Monoclinic Zr2Nb2Fe4AsP3 from first principles

Zr2Nb2Fe4AsP3 was modelled from ZrFeP (Pnma) by replacing 50% of the Zr by Nb in an ordered pattern, then replacing 25% of the P by As in an ordered pattern.

How was it computed?
Structure relaxed by r2SCAN in our DFT code. Also run on that structure: the hybrid HSE06 (our DFT code). Relaxed separately: PBEsol (our DFT code).

Computing times, on virtual CPUs of a shared AMD EPYC server
Method | k-points | One run
r2SCAN (our DFT code) | 6×9×5 | 2.5 min on 1 CPU
r2SCAN (VASP) | 6×9×5 | not given
PBEsol (our DFT code) | 6×9×5 | 1.7 min on 1 CPU
MS0 (VASP) | 6×9×5 | not given
HSE06 (our DFT code) | 6×9×5 | 1.8 min on 8 CPUs
HSE03 (our DFT code) | 6×9×5 | 88 s on 8 CPUs
One run is the wall time to compute the 12-atom cell from scratch, at fixed geometry with those k-points, plus any analysis of its bands, orbitals and charges, which differs between methods.

The properties listed below are for a state with no moment on Fe. The formation energy's elemental references include orthorhombic P. HSE06 tends to make a metal's bands too wide and its moments too large, so a GGA is often nearer to measurement. The density of states is a broadened average over interpolated bands, and can be 20% or more from the value at the Fermi level itself.

Where are the atoms?
Monoclinic, Pm (No. 6), with a = 6.260 Å, b = 3.688 Å, c = 7.007 Å, β = 90.3°
As 1b (0.782, 1/2, 0.614)
P 1a (0.224, 0, 0.382), 1a (0.715, 0, 0.111), 1b (0.277, 1/2, 0.888)
Fe 1b (0.637, 1/2, 0.947), 1a (0.356, 0, 0.064), 1a (0.864, 0, 0.429), 1b (0.154, 1/2, 0.561)
Nb 1b (0.513, 1/2, 0.314), 1a (0.988, 0, 0.823)
Zr 1a (0.477, 0, 0.685), 1b (0.013, 1/2, 0.182)

What does the calculation predict?
Property | Method and value
Formation energy (eV/atom) | r2SCAN gives −0.773, PBEsol gives −1.012
Volume per atom (Å³) | r2SCAN gives 13.48, PBEsol gives 13.26
Density of states within 0.4 eV of E_F (states/eV per atom) | r2SCAN gives 0.61, HSE06 gives 0.41, PBEsol gives 0.68

It has no band gap in r2SCAN, and the states at the Fermi level are mainly Fe d. It has none in HSE06 or HSE03 either.

What is known of its stability?
At 0 K, the machine-learned potential PET-OMat-S finds no imaginary vibration in a supercell of 48 atoms. Its r2SCAN energy of mixing from ZrNbFe2P2 and ZrNbFe2As2 in the Pmn21 structure is +6 meV/atom.